Relaxed structures: AlSb

Films of AlSb with (110) faces were cut to different thicknesses. Each has the bulk's composition, and bare surfaces. The in-plane lattice was held at the bulk's, and all atoms relaxed.

The (110) surface of AlSb (F-43m), 4.4 Å film, relaxed in r2SCAN (VASP):
4
Lattice="6.1837 0 0 0 4.3725 0 0 0 15.2035" pbc="T T F"
Sb 2.843 2.186 6.241
Al 1.794 0 7.331
Al 4.886 2.186 7.873
Sb 5.935 0 8.962

The (110) surface of AlSb (F-43m), 4.4 Å film, relaxed in SCAN (VASP):
4
Lattice="6.1728 0 0 0 4.3648 0 0 0 15.2035" pbc="T T F"
Sb 2.838 2.182 6.24
Al 1.792 0 7.333
Al 4.878 2.182 7.871
Sb 5.924 0 8.963

The (110) surface of AlSb (F-43m), 6.6 Å film, relaxed in r2SCAN (VASP):
6
Lattice="6.1837 0 0 0 4.3725 0 0 0 17.4069" pbc="T T F"
Sb 3.119 2.186 6.268
Al 1.793 0 6.978
Sb 5.937 0 8.703
Al 4.335 2.186 8.703
Al 1.793 0 10.429
Sb 3.119 2.186 11.139

The (110) surface of AlSb (F-43m), 6.6 Å film, relaxed in PBE (VASP):
6
Lattice="6.2319 0 0 0 4.4066 0 0 0 17.4069" pbc="T T F"
Sb 3.149 2.203 6.243
Al 1.818 0 6.989
Sb 5.972 0 8.703
Al 4.348 2.203 8.703
Al 1.818 0 10.418
Sb 3.149 2.203 11.164

The (110) surface of AlSb (F-43m), 6.6 Å film, relaxed in SCAN (VASP):
6
Lattice="6.1728 0 0 0 4.3648 0 0 0 17.4069" pbc="T T F"
Sb 3.118 2.182 6.272
Al 1.786 0 6.977
Sb 5.924 0 8.703
Al 4.329 2.182 8.703
Al 1.786 0 10.43
Sb 3.118 2.182 11.135

The (110) surface of AlSb (F-43m), 8.8 Å film, relaxed in r2SCAN (VASP):
8
Lattice="6.1837 0 0 0 4.3725 0 0 0 19.6104" pbc="T T F"
Sb 3.122 2.186 6.248
Al 1.869 0 7.086
Al 4.451 2.186 8.583
Sb 6.016 0 8.777
Sb 2.925 2.186 10.833
Al 1.36 0 11.028
Al 4.961 2.186 12.525
Sb 0.031 0 13.363

The (110) surface of AlSb (F-43m), 8.8 Å film, relaxed in SCAN (VASP):
8
Lattice="6.1728 0 0 0 4.3648 0 0 0 19.6104" pbc="T T F"
Sb 3.12 2.182 6.251
Al 1.861 0 7.086
Al 4.446 2.182 8.584
Sb 6.005 0 8.783
Sb 2.919 2.182 10.827
Al 1.36 0 11.027
Al 4.947 2.182 12.524
Sb 0.034 0 13.359

The (110) surface of AlSb (F-43m), 11.0 Å film, relaxed in r2SCAN (VASP):
10
Lattice="6.1837 0 0 0 4.3725 0 0 0 21.8138" pbc="T T F"
Sb 3.17 2.186 6.286
Al 1.898 0 7.074
Al 4.472 2.186 8.642
Sb 6.029 0 8.733
Al 1.424 0 10.907
Sb 2.995 2.186 10.907
Sb 6.029 0 13.081
Al 4.472 2.186 13.172
Al 1.898 0 14.739
Sb 3.17 2.186 15.528

The (110) surface of AlSb (F-43m), 11.0 Å film, relaxed in SCAN (VASP):
10
Lattice="6.1728 0 0 0 4.3648 0 0 0 21.8138" pbc="T T F"
Sb 3.17 2.182 6.289
Al 1.89 0 7.068
Al 4.465 2.182 8.646
Sb 6.018 0 8.734
Al 1.42 0 10.907
Sb 2.989 2.182 10.907
Sb 6.018 0 13.079
Al 4.465 2.182 13.168
Al 1.89 0 14.746
Sb 3.17 2.182 15.525
